Crystal record: TaWNb2Si4Sb4 (I4mm)

This crystal was built from TaNbSi2P2 (P4mm) by replacing 50% of the Ta by W in an ordered pattern, then replacing P by Sb.

We optimised the atoms and lattice with plane-wave r2SCAN in our DFT code, keeping the symmetry. For comparison we relaxed it with the hybrid HSE06 (our DFT code), PBEsol (our DFT code) and the machine-learned potential PET-OMat-S.

Computing times, on virtual CPUs of a shared AMD EPYC server
Method | k-points | One run
r2SCAN (our DFT code) | 7×7×7 | 1.9 min on 1 CPU
PBEsol (our DFT code) | 7×7×7 | 84 s on 1 CPU
r2SCAN+SOC (our DFT code) | 7×7×7 | 1.9 min on 2 CPUs
HSE06 (our DFT code) | 7×7×7 | 52 s on 12 CPUs
PET-OMat-S | n/a | under 1 s on 1 CPU
PBEsol+DMFT (w2dynamics) | 8×8×8 | not given
One run is the wall time to compute the 12-atom cell from scratch, at fixed geometry with those k-points, plus any analysis of its bands, orbitals and charges, which differs between methods. DMFT's k-points and times are for primitive cells, which can have fewer atoms, and one run covers its bands and all the iterations of its loop.

HSE06 tends to make a metal's bands too wide and its moments too large, so a GGA is often nearer to measurement. The density of states is a broadened average over interpolated bands, and can be 20% or more from the value at the Fermi level itself.

data_TaWNb2Si4Sb4
_symmetry_space_group_name_H-M 'I4mm'
_symmetry_Int_Tables_number 107
_cell_length_a 5.167
_cell_length_b 5.167
_cell_length_c 16.203
_cell_angle_alpha 90
_cell_angle_beta 90
_cell_angle_gamma 90
loop_
_atom_site_label
_atom_site_fract_x
_atom_site_fract_y
_atom_site_fract_z
Si1 0.2503 0.2503 0.3686
Sb1 0 0 0.1756
Sb2 0 0 0.6771
Sb3 0 0.5 0.0585
Nb1 0 0.5 0.2483
W1 0 0 0.9842
Ta1 0 0 0.4879

Property | r2SCAN | HSE06 | PBEsol | PET-OMat-S
Formation energy (eV/atom) | −0.282 | −0.356 | −0.355 | −0.262
Volume per atom (Å³) | 18.02 | 17.75 | 17.68 | 18.31
Bulk modulus (GPa) | 147 | n/a | 152 | 131
Density of states within 0.4 eV of E_F (states/eV per atom) | 0.27 | 0.21 | 0.30 | n/a
Shear modulus (GPa) | 102 | n/a | 102 | 84
Debye temperature from elasticity (K) | 427 | n/a | 425 | 389

It has no band gap in r2SCAN. It has none in HSE06 either. Local-orbital vdW-DF2 in the program SIESTA disagrees on the formation energy, giving 0.100 eV/atom. Dynamical mean-field theory (PBEsol+DMFT in w2dynamics; U = 3 eV and J = 0.48 eV on Nb d; a static U of 2 eV on Sb p) describes the paramagnet at 600 K. Such results depend on U and J, and some true Mott insulators stay metals. The paramagnet is a Fermi liquid. It has a mass enhancement of 1.0 and no large unscreened d moment.

At 0 K, PBEsol finds no imaginary vibration at the zone centre.